Relaxed structures: Zr2SSe3

In Zr2SSe3, a fraction x of the Zr atoms was replaced by Ge. Every composition used one cell of 12 atoms with 4 of these sites, and the atoms and the lattice relaxed.

Zr2SSe3 (P-1), relaxed in rev-vdW-DF2 (VASP):
{"group": "P-1", "cell": {"a": 6.658, "b": 7.48, "c": 7.481, "alpha": 60.03, "beta": 89.14, "gamma": 72.73}, "sites": [["S", "2i", 0.2259, 0.5059, 0.868], ["Se", "2i", 0.2545, 0.9959, 0.874], ["Se", "2i", 0.256, 0.995, 0.3741], ["Se", "2i", 0.2568, 0.4957, 0.3741], ["Zr", "2i", 0.0016, 0.7462, 0.0001], ["Zr", "2i", 0.0041, 0.7473, 0.5033]]}

Ge2SSe3 (P-1), relaxed in rev-vdW-DF2 (VASP):
{"group": "P-1", "cell": {"a": 6.495, "b": 7.129, "c": 7.13, "alpha": 119.99, "beta": 90.37, "gamma": 105.68}, "sites": [["Ge", "2i", 0.0008, 0.745, 0.7448], ["Ge", "2i", 0.0046, 0.2532, 0.7494], ["S", "2i", 0.2243, 0.4917, 0.6207], ["Se", "2i", 0.2478, 0.9993, 0.1271], ["Se", "2i", 0.2505, 0.5029, 0.1296], ["Se", "2i", 0.2508, 0.9971, 0.6225]]}
